Relaxed structures: VTe2

In VTe2, a fraction x of the Te atoms was replaced by Se. Every composition used one cell of 12 atoms with 8 of these sites, and the atoms and the lattice relaxed.

V4Te7Se (P3m1), spin-polarized, relaxed in r2SCAN+D3(BJ) (our DFT code):
{"group": "P3m1", "cell": {"a": 7.367, "c": 6.35}, "sites": [["Se", "1b", "1/3", "2/3", 0.7428], ["Te", "1a", 0, 0, 0.2173], ["Te", "3d", 0.3259, 0.1629, 0.7494], ["Te", "3d", 0.5013, 0.0027, 0.2703], ["V", "1c", "2/3", "1/3", 0.9934], ["V", "3d", 0.1871, 0.3743, 0.9958]]}

V4Te7Se (P3m1), spin-polarized, relaxed in rVV10 (our DFT code):
{"group": "P3m1", "cell": {"a": 7.442, "c": 6.464}, "sites": [["Se", "1b", "1/3", "2/3", 0.7436], ["Te", "1a", 0, 0, 0.2201], ["Te", "3d", 0.3267, 0.1634, 0.7485], ["Te", "3d", 0.5016, 0.0031, 0.2699], ["V", "1c", "2/3", "1/3", 0.9904], ["V", "3d", 0.1875, 0.3751, 0.9968]]}

V4Te7Se (P3m1), spin-polarized, relaxed in HSE06+D3(BJ) (our DFT code):
{"group": "P3m1", "cell": {"a": 7.246, "c": 6.065}, "sites": [["Se", "1a", 0, 0, 0.729], ["Te", "1c", "2/3", "1/3", 0.2281], ["Te", "3d", 0.1677, 0.3355, 0.2821], ["Te", "3d", 0.505, 0.0099, 0.7386], ["V", "1b", "1/3", "2/3", 0.9992], ["V", "3d", 0.2933, 0.1467, 0.9938]]}

VTeSe (P2/m), spin-polarized, relaxed in r2SCAN+D3(BJ) (our DFT code):
{"group": "P2/m", "cell": {"a": 6.21, "b": 3.476, "c": 6.44, "beta": 92.35}, "sites": [["Se", "2n", 0.1779, 0.5, 0.2264], ["Te", "2m", 0.3207, 0, 0.7244], ["V", "1a", 0, 0, 0], ["V", "1e", 0.5, 0.5, 0]]}

VTeSe (P2/m), spin-polarized, relaxed in rVV10 (our DFT code):
{"group": "P2/m", "cell": {"a": 6.137, "b": 3.502, "c": 6.623, "beta": 92.83}, "sites": [["Se", "2n", 0.1807, 0.5, 0.2275], ["Te", "2m", 0.3186, 0, 0.7256], ["V", "1a", 0, 0, 0], ["V", "1e", 0.5, 0.5, 0]]}

VTeSe (P2/m), spin-polarized, relaxed in BEEF-vdW (VASP) (doubtful: it relaxed to a cell whose proportions differ from the given one's by over 8%):
{"group": "P2/m", "cell": {"a": 6.092, "b": 3.462, "c": 6.941, "beta": 93.28}, "sites": [["Se", "2n", 0.1836, 0.5, 0.2178], ["Te", "2m", 0.3168, 0, 0.738], ["V", "1a", 0, 0, 0], ["V", "1e", 0.5, 0.5, 0]]}

VTeSe (P2/m), spin-polarized, relaxed in HSE06+D3(BJ) (our DFT code):
{"group": "P2/m", "cell": {"a": 6.078, "b": 3.396, "c": 6.198, "beta": 90.9}, "sites": [["Se", "2n", 0.24, 0.5, 0.1708], ["Te", "2m", 0.2897, 0, 0.6758], ["V", "1a", 0, 0, 0], ["V", "1f", 0, 0.5, 0.5]]}

V2TeSe3 (P-3m1), spin-polarized, relaxed in rVV10 (our DFT code):
{"group": "P-3m1", "cell": {"a": 6.921, "c": 6.433}, "sites": [["Se", "6i", 0.1667, 0.3335, 0.7596], ["Te", "2d", "1/3", "2/3", 0.2845], ["V", "1a", 0, 0, 0], ["V", "3e", 0, 0.5, 0]]}

V2TeSe3 (P-3m1), spin-polarized, relaxed in HSE06+D3(BJ) (our DFT code):
{"group": "P-3m1", "cell": {"a": 6.885, "c": 5.866}, "sites": [["Se", "6i", 0.1649, 0.3299, 0.7476], ["Te", "2d", "1/3", "2/3", 0.3024], ["V", "1a", 0, 0, 0], ["V", "3e", 0, 0.5, 0]]}
